Magnetic moments of Ba2EuGa2Al3 (P63/mmc)

The starting structure is that of Ba3Ga2Al3 (P63/mmc), with the Ba on one of its sites replaced by Eu.

VASP relaxed the atoms and the lattice in PBE+U, with PBE PAW potentials (Al, Ga_d, Ba_sv_GW, Eu), a 520 eV cutoff, Gaussian smearing of 0.1 eV, U = 6 eV on Eu f and 5×5×2 k-points along the computed cell's own vectors. The spins are collinear and spin–orbit coupling is left out, so no moment has an orbital part. An atom's moment is the part within a sphere round it, so the atoms' moments needn't add up to the cell's. In a test, a search of spin orders like the one below ended with antiparallel spins for three in four known antiferromagnets, and with parallel ones for seven in eight ferromagnets.

Computing times, on virtual CPUs of a shared Intel Xeon server
Method | k-points | Work | Runs | Total CPU time
PBE+U (VASP) | 5×5×2 | 1 cell of 16 atoms, relaxed | 5 | 3.5 h
A total includes any relaxation, mostly from another method's geometry, and further runs for band edges, spin states, other properties or references, whose cells and meshes can differ.

A machine-learned potential finds that the relaxed structure, once disturbed, distorts and gains about 5 meV per atom or more. The PBE+U formation energy is against the pure elements, each relaxed by the same method, and has no fitted corrections. In a test on known compounds, such values lay typically 0.05 eV per atom from measured enthalpies, and over 0.18 in one case of ten. It doesn't show whether the crystal is stable against other compounds.

Net spin moment of the 16-atom cell: PBE+U gives 0.00 μB
Formation energy: PBE+U gives −0.331 eV/atom
Volume: PBE+U gives 27.64 Å³ per atom

In PBE+U the state given has antiparallel spins that cancel, and no gap or one of under 0.1 eV. Its spins started with sizes of 7 μB on Eu. The crystal was first relaxed from a start with parallel spins, and one other pattern of signs was then tried at that geometry. That lay 2 meV per atom of Eu below the first state, so it was relaxed in its turn and is the one given. The first had parallel spins, with a net moment of 14.20 μB for this cell. So small a difference leaves the true order open. The relaxation kept the symmetry of the atoms and their starting spins. Any distortions of under 0.02 Å were then averaged out.

The crystal is hexagonal (P63/mmc). Its 16-atom cell in JSON:
{"lattice_angstrom": [[5.872, 0.0, 0.0], [-2.936, 5.0853, 0.0], [0.0, 0.0, 14.8119]], "species": ["Al", "Al", "Al", "Al", "Al", "Al", "Ga", "Ga", "Ga", "Ga", "Ba", "Ba", "Ba", "Ba", "Eu", "Eu"], "fractional": [[0.8392, 0.6783, 0.75], [0.6783, 0.8392, 0.25], [0.8392, 0.1608, 0.75], [0.1608, 0.8392, 0.25], [0.3217, 0.1608, 0.75], [0.1608, 0.3217, 0.25], [0.6667, 0.3333, 0.8917], [0.3333, 0.6667, 0.1083], [0.3333, 0.6667, 0.3917], [0.6667, 0.3333, 0.6083], [0.3333, 0.6667, 0.8781], [0.6667, 0.3333, 0.3781], [0.6667, 0.3333, 0.1219], [0.3333, 0.6667, 0.6219], [0.0, 0.0, 0.0], [0.0, 0.0, 0.5]]}

Spin moments in μB, in the same order of atoms:
PBE+U: 0.00 0.00 0.00 0.00 0.00 0.00 −0.01 −0.01 0.01 0.01 0.00 0.00 0.00 0.00 6.77 −6.77